Relaxed structures: NbSn2

Biaxial strain was applied to NbSn2 in the (001) plane. Positive strain is tensile. The atoms and the rest of the lattice relaxed, so that the only stress is the imposed one.

NbSn2 (Fddd), -0.8% biaxial strain in the (001) plane, relaxed in r2SCAN (VASP):
{"group": "Fddd", "origin": 2, "cell": {"a": 5.644, "b": 9.81, "c": 19.311}, "sites": [["Nb", "16g", 0.125, 0.125, 0.4978], ["Sn", "16f", 0.125, 0.2927, 0.625], ["Sn", "16g", 0.125, 0.125, 0.0428]]}

NbSn2 (Fddd), -0.8% biaxial strain in the (001) plane, relaxed in PBEsol (VASP):
{"group": "Fddd", "origin": 2, "cell": {"a": 5.579, "b": 9.729, "c": 19.154}, "sites": [["Nb", "16g", 0.125, 0.125, 0.4981], ["Sn", "16f", 0.125, 0.2934, 0.625], ["Sn", "16g", 0.125, 0.125, 0.043]]}

NbSn2 (Fddd), +0.8% biaxial strain in the (001) plane, relaxed in r2SCAN (VASP):
{"group": "Fddd", "origin": 2, "cell": {"a": 5.735, "b": 9.968, "c": 19.104}, "sites": [["Nb", "16g", 0.125, 0.125, 0.2521], ["Sn", "16f", 0.125, 0.2938, 0.125], ["Sn", "16g", 0.125, 0.125, 0.5417]]}

NbSn2 (Fddd), +0.8% biaxial strain in the (001) plane, relaxed in PBEsol (VASP):
{"group": "Fddd", "origin": 2, "cell": {"a": 5.669, "b": 9.886, "c": 18.947}, "sites": [["Nb", "16g", 0.125, 0.125, 0.4983], ["Sn", "16f", 0.125, 0.2946, 0.625], ["Sn", "16g", 0.125, 0.125, 0.042]]}

NbSn2 (Fddd), +1.6% biaxial strain in the (001) plane, relaxed in r2SCAN (VASP):
{"group": "Fddd", "origin": 2, "cell": {"a": 5.78, "b": 10.047, "c": 19.002}, "sites": [["Nb", "16g", 0.125, 0.125, 0.252], ["Sn", "16f", 0.125, 0.2945, 0.125], ["Sn", "16g", 0.125, 0.125, 0.5413]]}

NbSn2 (Fddd), +1.6% biaxial strain in the (001) plane, relaxed in PBEsol (VASP):
{"group": "Fddd", "origin": 2, "cell": {"a": 5.714, "b": 9.964, "c": 18.844}, "sites": [["Nb", "16g", 0.125, 0.125, 0.4985], ["Sn", "16f", 0.125, 0.2954, 0.625], ["Sn", "16g", 0.125, 0.125, 0.0415]]}

NbSn2 (Fddd), +1.6% biaxial strain in the (001) plane, other dimensions held, relaxed in r2SCAN (VASP):
{"group": "Fddd", "origin": 2, "cell": {"a": 5.78, "b": 10.047, "c": 19.207}, "sites": [["Nb", "16g", 0.125, 0.125, 0.4978], ["Sn", "16f", 0.125, 0.2934, 0.625], ["Sn", "16g", 0.125, 0.125, 0.0412]]}

NbSn2 (Fddd), +1.6% biaxial strain in the (001) plane, other dimensions held, relaxed in PBEsol (VASP):
{"group": "Fddd", "origin": 2, "cell": {"a": 5.714, "b": 9.964, "c": 19.05}, "sites": [["Nb", "16g", 0.125, 0.125, 0.4982], ["Sn", "16f", 0.125, 0.2942, 0.625], ["Sn", "16g", 0.125, 0.125, 0.0414]]}
